Relaxed structures: YCr4Cu3O12

In YCr4Cu3O12, every Cr atom was replaced by Mo or W. Each began in the structure of YCr4Cu3O12, and the atoms and the lattice relaxed within its symmetry.

YCr4Cu3O12 (Im-3), spin-polarized, relaxed in PBEsol:
{"group": "Im-3", "cell": {"a": 7.197}, "sites": [["Cr", "8c", 0.25, 0.25, 0.25], ["Cu", "6b", 0, 0, 0.5], ["O", "24g", 0, 0.2983, 0.1785], ["Y", "2a", 0, 0, 0]]}

YCr4Cu3O12 (Im-3), spin-polarized, relaxed in r2SCAN+rVV10 (doubtful):
{"group": "Im-3", "cell": {"a": 7.226}, "sites": [["Cr", "8c", 0.25, 0.25, 0.25], ["Cu", "6b", 0, 0, 0.5], ["O", "24g", 0, 0.2991, 0.1785], ["Y", "2a", 0, 0, 0]]}

YMo4Cu3O12 (Im-3), relaxed in PBEsol:
{"group": "Im-3", "cell": {"a": 7.497}, "sites": [["Cu", "6b", 0, 0, 0.5], ["Mo", "8c", 0.25, 0.25, 0.25], ["O", "24g", 0, 0.296, 0.1784], ["Y", "2a", 0, 0, 0]]}

YMo4Cu3O12 (Im-3), relaxed in r2SCAN+rVV10:
{"group": "Im-3", "cell": {"a": 7.515}, "sites": [["Cu", "6b", 0, 0, 0.5], ["Mo", "8c", 0.25, 0.25, 0.25], ["O", "24g", 0, 0.2954, 0.1792], ["Y", "2a", 0, 0, 0]]}

YW4Cu3O12 (Im-3), relaxed in PBEsol:
{"group": "Im-3", "cell": {"a": 7.542}, "sites": [["Cu", "6b", 0, 0, 0.5], ["O", "24g", 0, 0.2923, 0.1828], ["W", "8c", 0.25, 0.25, 0.25], ["Y", "2a", 0, 0, 0]]}

YW4Cu3O12 (Im-3), relaxed in r2SCAN+rVV10:
{"group": "Im-3", "cell": {"a": 7.554}, "sites": [["Cu", "6b", 0, 0, 0.5], ["O", "24g", 0, 0.2915, 0.1841], ["W", "8c", 0.25, 0.25, 0.25], ["Y", "2a", 0, 0, 0]]}

YW4Cu3O12 (Im-3), held on the lattice of YCr4Cu3O12, relaxed in r2SCAN:
{"group": "Im-3", "cell": {"a": 7.245}, "sites": [["Cu", "6b", 0, 0, 0.5], ["O", "24g", 0, 0.2983, 0.1772], ["W", "8c", 0.25, 0.25, 0.25], ["Y", "2a", 0, 0, 0]]}

YW4Cu3O12 (Im-3), held on the lattice of YCr4Cu3O12, relaxed in PBEsol:
{"group": "Im-3", "cell": {"a": 7.197}, "sites": [["Cu", "6b", 0, 0, 0.5], ["O", "24g", 0, 0.2996, 0.1751], ["W", "8c", 0.25, 0.25, 0.25], ["Y", "2a", 0, 0, 0]]}

YW4Cu3O12 (Im-3), held on the lattice of YCr4Cu3O12, relaxed in r2SCAN+rVV10:
{"group": "Im-3", "cell": {"a": 7.226}, "sites": [["Cu", "6b", 0, 0, 0.5], ["O", "24g", 0, 0.2988, 0.1767], ["W", "8c", 0.25, 0.25, 0.25], ["Y", "2a", 0, 0, 0]]}
